Relaxed structures: SnSi5C6

Films of SnSi5C6 with (10-10) faces were cut to different thicknesses. Each has the bulk's composition, and bare surfaces. Indices refer to the conventional cell of the ordered crystal (P31m). On the hexagonal axes of the simpler crystal in which Si and Sn aren't told apart, (10-10) is of the type {11-20}. The in-plane lattice was held at the bulk's, and all atoms relaxed.

SnSi5C6 (P31m), relaxed in LDA (CP2K):
{"group": "P31m", "cell": {"a": 5.407, "c": 5.13}, "sites": [["C", "1a", 0, 0, 0.0852], ["C", "2b", "1/3", "2/3", 0.1318], ["C", "3c", 0, 0.3671, 0.6334], ["Si", "2b", "1/3", "2/3", 0.5032], ["Si", "3c", 0, 0.3418, 0.9986], ["Sn", "1a", 0, 0, 0.4988]]}

The (10-10) surface of SnSi5C6 (P31m), 4.8 Å film, relaxed in PBE (GPAW):
12
Lattice="5.2084 0 0 0 5.5002 0 0 0 16.5232" pbc="T T F"
C 1.834 1.741 6.475
C 4.45 0.007 6.738
Si 2.693 0.214 6.837
Si 0.114 1.583 6.846
Sn 2.588 2.77 8.262
C 4.743 2.756 8.262
Si 5.172 4.619 8.262
C 1.864 4.768 8.262
Si 2.693 0.214 9.686
Si 0.114 1.583 9.677
C 4.45 0.007 9.785
C 1.834 1.741 10.048

The (10-10) surface of SnSi5C6 (P31m), 4.8 Å film, relaxed in LDA (CP2K):
12
Lattice="5.1301 0 0 0 5.4074 0 0 0 16.5232" pbc="T T F"
C 1.804 1.704 6.545
C 4.383 0.016 6.776
Si 2.654 0.196 6.851
Si 0.106 1.572 6.858
Sn 2.56 2.729 8.262
C 4.661 2.71 8.262
Si 5.105 4.538 8.262
C 1.844 4.678 8.262
C 4.383 0.016 9.747
Si 2.654 0.196 9.672
Si 0.106 1.572 9.666
C 1.804 1.704 9.979

The (10-10) surface of SnSi5C6 (P31m), 9.5 Å film, relaxed in PBE (GPAW):
24
Lattice="5.2084 0 0 0 5.5002 0 0 0 21.2801" pbc="T T F"
C 1.831 1.732 6.438
C 4.436 0.05 6.83
Si 2.677 0.216 6.873
Si 0.129 1.604 6.893
Sn 2.607 2.761 8.164
C 1.879 4.757 8.239
C 4.763 2.761 8.26
Si 5.196 4.618 8.259
Si 0.008 1.791 9.894
Si 2.591 5.494 9.861
C 4.524 5.481 9.87
C 1.911 1.737 9.989
C 1.911 4.487 11.291
Si 2.591 2.744 11.419
C 4.524 2.731 11.41
Si 0.008 4.541 11.386
C 4.763 0.011 13.02
Si 5.196 1.868 13.021
C 1.879 2.007 13.041
Sn 2.607 0.011 13.116
C 4.436 2.8 14.45
Si 2.677 2.966 14.407
Si 0.129 4.354 14.387
C 1.831 4.483 14.842

The (10-10) surface of SnSi5C6 (P31m), 9.5 Å film, relaxed in LDA (CP2K):
24
Lattice="5.1301 0 0 0 5.4074 0 0 0 21.2801" pbc="T T F"
C 1.799 1.695 6.554
C 4.367 0.054 6.9
Si 2.637 0.196 6.929
Si 0.116 1.59 6.946
Sn 2.575 2.717 8.213
C 4.679 2.716 8.301
Si 5.123 4.538 8.299
C 1.856 4.665 8.282
Si 0.011 1.763 9.906
Si 2.555 5.403 9.874
C 4.459 5.391 9.882
C 1.886 1.715 9.992
C 1.886 4.419 11.288
Si 2.555 2.699 11.406
C 4.459 2.688 11.399
Si 0.011 4.467 11.374
C 4.679 0.012 12.979
Si 5.123 1.834 12.982
C 1.856 1.962 12.998
Sn 2.575 0.014 13.067
Si 0.116 4.294 14.334
C 4.367 2.758 14.38
Si 2.637 2.9 14.351
C 1.799 4.399 14.726

The (10-10) surface of SnSi5C6 (P31m), 14.3 Å film, relaxed in PBE (GPAW):
36
Lattice="5.2084 0 0 0 5.5002 0 0 0 26.0369" pbc="T T F"
C 1.826 1.741 6.432
C 4.433 0.058 6.829
Si 2.674 0.223 6.86
Si 0.127 1.611 6.897
Sn 2.606 2.765 8.159
C 1.877 4.761 8.222
C 4.761 2.767 8.271
Si 5.194 4.625 8.259
Si 2.594 5.498 9.836
Si 0.01 1.794 9.906
C 4.525 5.484 9.872
C 1.914 1.738 9.979
C 1.907 4.476 11.25
Si 2.588 2.739 11.416
C 4.524 2.74 11.438
Si 0.007 4.549 11.398
Si 0.011 1.866 13.018
C 1.912 2.025 13.018
Sn 2.609 5.489 13.018
C 4.782 5.487 13.018
Si 2.588 2.739 14.621
C 4.524 2.74 14.599
Si 0.007 4.549 14.639
C 1.907 4.476 14.787
C 1.914 1.738 16.058
Si 0.01 1.794 16.131
Si 2.594 5.498 16.201
C 4.525 5.484 16.165
C 4.761 2.767 17.766
Si 5.194 4.625 17.778
C 1.877 4.761 17.815
Sn 2.606 2.765 17.878
Si 0.127 1.611 19.139
C 4.433 0.058 19.208
Si 2.674 0.223 19.177
C 1.826 1.741 19.605

The (10-10) surface of SnSi5C6 (P31m), 14.3 Å film, relaxed in LDA (CP2K):
36
Lattice="5.1301 0 0 0 5.4074 0 0 0 26.0369" pbc="T T F"
C 1.794 1.703 6.589
C 4.364 0.061 6.94
Si 2.633 0.202 6.957
Si 0.114 1.596 6.99
Sn 2.573 2.721 8.249
Si 5.12 4.544 8.339
C 1.852 4.668 8.306
C 4.677 2.72 8.352
Si 2.557 5.407 9.891
C 4.459 5.393 9.924
C 1.888 1.716 10.023
Si 0.012 1.766 9.957
C 1.882 4.408 11.29
Si 2.551 2.694 11.444
Si 0.009 4.474 11.426
C 4.458 2.695 11.464
Si 0.013 1.835 13.018
C 1.887 1.98 13.018
Sn 2.577 5.398 13.018
C 4.7 5.396 13.018
Si 2.551 2.694 14.593
C 4.458 2.695 14.573
Si 0.009 4.474 14.611
C 1.882 4.408 14.747
C 1.888 1.716 16.014
Si 0.012 1.766 16.08
Si 2.557 5.407 16.146
C 4.459 5.393 16.113
C 4.677 2.72 17.685
Si 5.12 4.544 17.698
C 1.852 4.668 17.731
Sn 2.573 2.721 17.788
Si 0.114 1.596 19.047
C 4.364 0.061 19.097
Si 2.633 0.202 19.08
C 1.794 1.703 19.448
